Relaxed structures: Mn3C2

Films of Mn3C2 with (0001) faces were cut to different thicknesses. Each has the bulk's composition, and bare surfaces. The in-plane lattice was held at the bulk's, and all atoms relaxed.

Mn3C2 (R-3c), spin-polarized, relaxed in PBEsol (VASP):
{"group": "R-3c", "cell": {"a": 4.869, "c": 13.191}, "sites": [["C", "12c", 0, 0, 0.1542], ["Mn", "18e", 0, 0.316, 0.25]]}

The (0001) surface of Mn3C2 (R-3c), 4.4 Å film, spin-polarized, relaxed in r2SCAN (VASP):
10
Lattice="4.9897 0 0 -2.4948 4.3212 0 0 0 17.0661" pbc="T T F"
C 2.495 1.44 6.637
Mn 3.318 0.014 7.48
Mn 0.848 1.44 7.48
Mn 3.318 2.866 7.48
C 0 0 8.533
C 0 2.881 8.533
Mn 1.671 0.014 9.586
Mn 4.142 1.44 9.586
Mn 1.671 2.866 9.586
C 2.495 1.44 10.429

The (0001) surface of Mn3C2 (R-3c), 4.4 Å film, spin-polarized, relaxed in PBEsol (VASP):
10
Lattice="4.8693 0 0 -2.4346 4.2169 0 0 0 17.0661" pbc="T T F"
C 2.435 1.406 6.611
Mn 3.234 0.021 7.492
Mn 0.836 1.406 7.492
Mn 3.234 2.79 7.492
C 0 0 8.533
C 0 2.811 8.533
Mn 1.635 0.021 9.574
Mn 4.034 1.406 9.574
Mn 1.635 2.79 9.574
C 2.435 1.406 10.455

The (0001) surface of Mn3C2 (R-3c), 6.6 Å film, spin-polarized, relaxed in r2SCAN (VASP):
15
Lattice="4.9897 0 0 -2.4948 4.3212 0 0 0 19.2643" pbc="T T F"
C 2.495 1.44 6.609
Mn 3.365 0.05 7.462
Mn 0.855 1.382 7.462
Mn 3.264 2.889 7.462
C 0 2.881 8.354
C 0 0 8.625
Mn -0.79 1.513 9.632
Mn 1.58 2.881 9.632
Mn -0.79 4.249 9.632
C 2.495 1.44 10.64
C 0 2.881 10.911
Mn 3.35 0.058 11.803
Mn 0.87 1.391 11.803
Mn 3.264 2.872 11.803
C 0 0 12.656

The (0001) surface of Mn3C2 (R-3c), 6.6 Å film, spin-polarized, relaxed in PBEsol (VASP):
15
Lattice="4.8693 0 0 -2.4346 4.2169 0 0 0 19.2643" pbc="T T F"
C 2.435 1.406 6.604
Mn 3.274 0.057 7.493
Mn 0.847 1.352 7.493
Mn 3.182 2.807 7.493
C 0 2.811 8.354
C 0 0 8.61
Mn -0.772 1.475 9.632
Mn 1.543 2.811 9.632
Mn -0.772 4.148 9.632
C 2.435 1.406 10.654
C 0 2.811 10.91
Mn 3.282 0.053 11.771
Mn 0.84 1.348 11.771
Mn 3.182 2.816 11.771
C 0 0 12.66

The (0001) surface of Mn3C2 (R-3c), 8.8 Å film, spin-polarized, relaxed in r2SCAN (VASP):
20
Lattice="4.9897 0 0 -2.4948 4.3212 0 0 0 21.4625" pbc="T T F"
C 2.495 1.44 6.569
Mn 3.342 0.068 7.477
Mn 0.883 1.392 7.477
Mn 3.259 2.86 7.477
C 0 2.881 8.337
C 0 0 8.59
Mn -0.784 1.505 9.62
Mn 1.583 2.889 9.62
Mn -0.799 4.248 9.62
C 2.495 1.44 10.578
C 0 2.881 10.885
Mn 3.294 0.073 11.842
Mn 0.911 1.432 11.842
Mn 3.279 2.816 11.842
C 0 0 12.872
C 2.495 1.44 13.125
Mn -0.764 1.461 13.985
Mn 1.612 2.929 13.985
Mn -0.848 4.253 13.985
C 0 2.881 14.893

The (0001) surface of Mn3C2 (R-3c), 8.8 Å film, spin-polarized, relaxed in PBEsol (VASP):
20
Lattice="4.8693 0 0 -2.4346 4.2169 0 0 0 21.4625" pbc="T T F"
C 2.435 1.406 6.612
Mn 3.274 0.059 7.5
Mn 0.849 1.353 7.5
Mn 3.182 2.806 7.5
C 0 2.811 8.348
C 0 0 8.608
Mn -0.763 1.465 9.627
Mn 1.547 2.824 9.627
Mn -0.784 4.145 9.627
C 2.435 1.406 10.577
C 0 2.811 10.885
Mn 3.219 0.072 11.836
Mn 0.888 1.393 11.836
Mn 3.197 2.752 11.836
C 0 0 12.855
C 2.435 1.406 13.115
Mn -0.747 1.411 13.963
Mn 1.586 2.864 13.963
Mn -0.839 4.158 13.963
C 0 2.811 14.851
